Relaxed structures: BaCuBi

One point defect at a time was put into BaCuBi: Bi-on-Cu antisite; Bi vacancy. The perfect cell has 24 atoms. Its lattice was held, and the atoms relaxed.

BaCuBi (P-6m2), relaxed in AM05 (VASP):
{"group": "P-6m2", "cell": {"a": 4.648, "c": 4.823}, "sites": [["Ba", "1a", 0, 0, 0], ["Bi", "1f", "2/3", "1/3", 0.5], ["Cu", "1d", "1/3", "2/3", 0.5]]}

BaCuBi (P-6m2), relaxed in optB88-vdW (SIESTA):
{"group": "P-6m2", "cell": {"a": 4.728, "c": 4.795}, "sites": [["Ba", "1a", 0, 0, 0], ["Bi", "1f", "2/3", "1/3", 0.5], ["Cu", "1d", "1/3", "2/3", 0.5]]}

A neutral Bi-on-Cu antisite in BaCuBi (P-6m2), 24-atom cell, relaxed in r2SCAN (our DFT code):
{"group": "P-6m2", "cell": {"a": 9.361, "c": 9.782}, "sites": [["Ba", "2h", "1/3", "2/3", 0.2736], ["Ba", "6n", 0.331, 0.1655, 0.2503], ["Bi", "1a", 0, 0, 0], ["Bi", "1e", "2/3", "1/3", 0], ["Bi", "1f", "2/3", "1/3", 0.5], ["Bi", "3j", 0.1903, 0.3807, 0], ["Bi", "3k", 0.1642, 0.3284, 0.5], ["Cu", "1b", 0, 0, 0.5], ["Cu", "3j", 0.5057, 0.0113, 0], ["Cu", "3k", 0.5009, 0.0019, 0.5]]}

A neutral Bi-on-Cu antisite in BaCuBi (P-6m2), 24-atom cell, relaxed in PBEsol (our DFT code):
{"group": "P-6m2", "cell": {"a": 9.255, "c": 9.609}, "sites": [["Ba", "2h", "1/3", "2/3", 0.2748], ["Ba", "6n", 0.332, 0.166, 0.251], ["Bi", "1a", 0, 0, 0], ["Bi", "1e", "2/3", "1/3", 0], ["Bi", "1f", "2/3", "1/3", 0.5], ["Bi", "3j", 0.1904, 0.3807, 0], ["Bi", "3k", 0.1641, 0.3281, 0.5], ["Cu", "1b", 0, 0, 0.5], ["Cu", "3j", 0.5061, 0.0123, 0], ["Cu", "3k", 0.5007, 0.0014, 0.5]]}

A neutral Bi-on-Cu antisite in BaCuBi (P-6m2), 24-atom cell, relaxed in AM05 (VASP):
{"group": "P-6m2", "cell": {"a": 9.295, "c": 9.647}, "sites": [["Ba", "2h", "1/3", "2/3", 0.275], ["Ba", "6n", 0.3318, 0.1659, 0.2509], ["Bi", "1a", 0, 0, 0], ["Bi", "1e", "2/3", "1/3", 0], ["Bi", "1f", "2/3", "1/3", 0.5], ["Bi", "3j", 0.1905, 0.3811, 0], ["Bi", "3k", 0.164, 0.3281, 0.5], ["Cu", "1b", 0, 0, 0.5], ["Cu", "3j", 0.5061, 0.0123, 0], ["Cu", "3k", 0.5008, 0.0015, 0.5]]}

A neutral Bi-on-Cu antisite in BaCuBi (P-6m2), 24-atom cell, relaxed in optB88-vdW (SIESTA):
{"group": "P-6m2", "cell": {"a": 9.455, "c": 9.589}, "sites": [["Ba", "2h", "1/3", "2/3", 0.2733], ["Ba", "6n", 0.3324, 0.1662, 0.2508], ["Bi", "1a", 0, 0, 0], ["Bi", "1e", "2/3", "1/3", 0], ["Bi", "1f", "2/3", "1/3", 0.5], ["Bi", "3j", 0.1898, 0.3796, 0], ["Bi", "3k", 0.164, 0.3279, 0.5], ["Cu", "1b", 0, 0, 0.5], ["Cu", "3j", 0.5062, 0.0123, 0], ["Cu", "3k", 0.5005, 0.0009, 0.5]]}

A neutral Bi vacancy in BaCuBi (P-6m2), 24-atom cell, relaxed in r2SCAN (our DFT code):
{"group": "P-6m2", "cell": {"a": 9.361, "c": 9.782}, "sites": [["Ba", "2i", "2/3", "1/3", 0.2544], ["Ba", "6n", 0.1654, 0.3308, 0.2475], ["Bi", "1b", 0, 0, 0.5], ["Bi", "3j", 0.0024, 0.5012, 0], ["Bi", "3k", 0.0018, 0.5009, 0.5], ["Cu", "1c", "1/3", "2/3", 0], ["Cu", "1d", "1/3", "2/3", 0.5], ["Cu", "3j", 0.3476, 0.1738, 0], ["Cu", "3k", 0.3338, 0.1669, 0.5]]}

A neutral Bi vacancy in BaCuBi (P-6m2), 24-atom cell, relaxed in PBEsol (our DFT code):
{"group": "P-6m2", "cell": {"a": 9.255, "c": 9.609}, "sites": [["Ba", "2i", "2/3", "1/3", 0.2541], ["Ba", "6n", 0.1656, 0.3312, 0.2484], ["Bi", "1b", 0, 0, 0.5], ["Bi", "3j", 0.0031, 0.5015, 0], ["Bi", "3k", 0.0017, 0.5008, 0.5], ["Cu", "1c", "1/3", "2/3", 0], ["Cu", "1d", "1/3", "2/3", 0.5], ["Cu", "3j", 0.3471, 0.1735, 0], ["Cu", "3k", 0.3337, 0.1668, 0.5]]}

A neutral Bi vacancy in BaCuBi (P-6m2), 24-atom cell, relaxed in AM05 (VASP):
{"group": "P-6m2", "cell": {"a": 9.295, "c": 9.647}, "sites": [["Ba", "2i", "2/3", "1/3", 0.2542], ["Ba", "6n", 0.1659, 0.3319, 0.2489], ["Bi", "1b", 0, 0, 0.5], ["Bi", "3j", 0.003, 0.5015, 0], ["Bi", "3k", 0.0015, 0.5008, 0.5], ["Cu", "1c", "1/3", "2/3", 0], ["Cu", "1d", "1/3", "2/3", 0.5], ["Cu", "3j", 0.3483, 0.1741, 0], ["Cu", "3k", 0.3336, 0.1668, 0.5]]}

A neutral Bi vacancy in BaCuBi (P-6m2), 24-atom cell, relaxed in optB88-vdW (SIESTA):
{"group": "P-6m2", "cell": {"a": 9.455, "c": 9.589}, "sites": [["Ba", "2i", "2/3", "1/3", 0.2507], ["Ba", "6n", 0.1655, 0.3309, 0.2451], ["Bi", "1b", 0, 0, 0.5], ["Bi", "3j", 0.502, 0.004, 0], ["Bi", "3k", 0.0016, 0.5008, 0.5], ["Cu", "1c", "1/3", "2/3", 0], ["Cu", "1d", "1/3", "2/3", 0.5], ["Cu", "3j", 0.3053, 0.1527, 0], ["Cu", "3k", 0.3339, 0.1669, 0.5]]}
